Relaxed structures: NaAu3ZrTe4

The Na and Au atoms of NaAu3ZrTe4 were arranged in different patterns on the sites that they share. All patterns used one cell of 18 atoms with 8 of these sites, and the atoms and the lattice relaxed.

NaAu3ZrTe4 (P-43m), relaxed in PBEsol (our DFT code):
{"group": "P-43m", "cell": {"a": 6.481}, "sites": [["Au", "3c", 0, 0.5, 0.5], ["Na", "1a", 0, 0, 0], ["Te", "4e", 0.2576, 0.2576, 0.2576], ["Zr", "1b", 0.5, 0.5, 0.5]]}

NaAu3ZrTe4 (P-43m), relaxed in vdW-DF3-opt2 (Quantum ESPRESSO):
{"group": "P-43m", "cell": {"a": 6.522}, "sites": [["Au", "3c", 0, 0.5, 0.5], ["Na", "1a", 0, 0, 0], ["Te", "4e", 0.2569, 0.2569, 0.2569], ["Zr", "1b", 0.5, 0.5, 0.5]]}

NaAu3ZrTe4 (P-42m), relaxed in PBEsol (our DFT code):
{"group": "P-42m", "cell": {"a": 6.158, "c": 7.042}, "sites": [["Au", "1a", 0, 0, 0], ["Au", "2f", 0, 0.5, 0.5], ["Na", "1d", 0.5, 0.5, 0], ["Te", "4n", 0.2352, 0.2352, 0.2689], ["Zr", "1b", 0.5, 0.5, 0.5]]}

NaAu3ZrTe4 (P-42m), relaxed in vdW-DF3-opt2 (Quantum ESPRESSO):
{"group": "P-42m", "cell": {"a": 6.191, "c": 7.121}, "sites": [["Au", "1a", 0, 0, 0], ["Au", "2f", 0, 0.5, 0.5], ["Na", "1d", 0.5, 0.5, 0], ["Te", "4n", 0.2371, 0.2371, 0.2671], ["Zr", "1b", 0.5, 0.5, 0.5]]}

NaAu3ZrTe4 (P-42m), relaxed in r2SCAN (VASP):
{"group": "P-42m", "cell": {"a": 6.219, "c": 7.109}, "sites": [["Au", "1a", 0, 0, 0], ["Au", "2f", 0, 0.5, 0.5], ["Na", "1d", 0.5, 0.5, 0], ["Te", "4n", 0.2378, 0.2378, 0.2687], ["Zr", "1b", 0.5, 0.5, 0.5]]}

NaAu3ZrTe4 (Ima2), relaxed in vdW-DF3-opt2 (Quantum ESPRESSO):
{"group": "Ima2", "cell": {"a": 8.721, "b": 10.442, "c": 12.008}, "sites": [["Au", "4a", 0, 0, 0.5273], ["Au", "4b", 0.25, 0.0266, 0.3392], ["Au", "4b", 0.25, 0.7168, 0.7479], ["Na", "4a", 0, 0, 0.9016], ["Te", "4b", 0.25, 0.5325, 0.168], ["Te", "4b", 0.25, 0.5372, 0.5796], ["Te", "8c", 0.0249, 0.2119, 0.37], ["Zr", "4b", 0.25, 0.7151, 0.9963]]}

NaAu3ZrTe4 (Imm2), relaxed in vdW-DF3-opt2 (Quantum ESPRESSO):
{"group": "Imm2", "cell": {"a": 8.967, "b": 8.977, "c": 13.64}, "sites": [["Au", "2a", 0, 0, 0.5178], ["Au", "2b", 0, 0.5, 0.4961], ["Au", "8e", 0.2337, 0.2456, 0.2505], ["Na", "2a", 0, 0, 0.9837], ["Na", "2b", 0, 0.5, 0.9989], ["Te", "4c", 0.2466, 0, 0.1237], ["Te", "4c", 0.2476, 0, 0.6386], ["Te", "4d", 0, 0.2382, 0.3827], ["Te", "4d", 0, 0.2547, 0.8554], ["Zr", "2b", 0, 0.5, 0.2646], ["Zr", "2b", 0, 0.5, 0.7364]]}

NaAu3ZrTe4 (Imm2), relaxed in r2SCAN (VASP):
{"group": "Imm2", "cell": {"a": 9.009, "b": 9.009, "c": 13.65}, "sites": [["Au", "2a", 0, 0, 0.4818], ["Au", "2b", 0, 0.5, 0.0049], ["Au", "8e", 0.2466, 0.2335, 0.7494], ["Na", "2a", 0, 0, 0.0155], ["Na", "2b", 0, 0.5, 0.5012], ["Te", "4c", 0.2394, 0, 0.6183], ["Te", "4c", 0.2451, 0.5, 0.6452], ["Te", "4d", 0, 0.2476, 0.361], ["Te", "4d", 0, 0.2483, 0.8755], ["Zr", "2b", 0, 0.5, 0.2362], ["Zr", "2b", 0, 0.5, 0.7631]]}
